Crystal record: Cu2GaVS4 (I-4)

This crystal was built from Cu2GaAlS4 (I-42m) by rearranging the Al and Cu atoms into a pattern of space group I-4, then replacing Al by V.

Structure relaxed by r2SCAN in the program VASP. Also run on that structure: the hybrid HSE06 (VASP). Relaxed separately: PBEsol (VASP).

Computing times, on virtual CPUs of a shared AMD EPYC server
Method | k-points | One run
r2SCAN (VASP) | 10×10×10 | not given
r2SCAN (GPAW) | 10×10×10 | 26 min on 8 CPUs
PBEsol (VASP) | 10×10×10 | not given
revTPSS (VASP) | 10×10×10 | not given
LC-ωPBE (VASP) | 3×3×3 | not given
HSE06 (VASP) | 3×3×3 | not given
PBEsol+DMFT (w2dynamics) | 8×8×8 | not given
One run is the wall time to compute the 8-atom cell from scratch, at fixed geometry with those k-points, plus any analysis of its bands, orbitals and charges, which differs between methods. Semilocal runs correct the energies, forces and stresses of LC-ωPBE (VASP) and HSE06 (VASP) for a coarse k-mesh, and a single run's time leaves them out. DMFT's k-points and times are for primitive cells, which can have fewer atoms, and one run covers its bands and all the iterations of its loop.

The formation energy's elemental references include the S8 molecule. The HSE06 k-mesh is coarse, which can put its gap about 0.1 eV off. The spins were started parallel, and another order may lie lower.

Property | r2SCAN | HSE06 | PBEsol
Band gap (eV) | 0.83 | 1.98 | 0.28
Formation energy (eV/atom) | −0.764 | n/a | −0.573
Spin moment per atom (μB) | 0.25 | 0.25 | 0.25
Volume per atom (Å³) | 18.70 | n/a | 18.21
Harmonic-mean electron mass (m_e) | 1.754 | 1.044 | n/a

In r2SCAN the valence edge is mainly V d and Cu d; the conduction edge is mainly V d. LC-ωPBE typically makes a semiconductor's gap 4.5 eV too wide. The hybrid LC-ωPBE in the program VASP disagrees on the band gap, giving 6.81 eV. Dynamical mean-field theory (PBEsol+DMFT in w2dynamics; U = 4.9 eV and J = 0.64 eV on V d; a static U of 3 eV on S p) describes the paramagnet at 600 K. Such results depend on U and J, and a gap is typically 0.6 eV off. The paramagnet is an insulator, whose states are 50% V d just below the gap and 67% just above. It has a gap of about 0.7 eV and unscreened d moments of up to 2.1 μB.

At 0 K, the machine-learned potential MACE-MPA-0 finds no imaginary vibration in a supercell of 64 atoms.

The crystal is tetragonal (I-4). Its primitive cell in extended XYZ format, in Å:
8
Lattice="0.0001 5.3272 3.7475 -0.0001 5.3272 -3.7475 -3.7475 -5.3272 0.0001" pbc="T T T"
Cu 0 5.327 0
Cu -1.874 2.664 -1.874
S -1.872 -1.324 0.015
S -0.015 6.652 1.876
S -1.876 4.003 -0.015
S -3.732 1.324 -1.875
V -1.874 2.664 1.874
Ga 0 0 0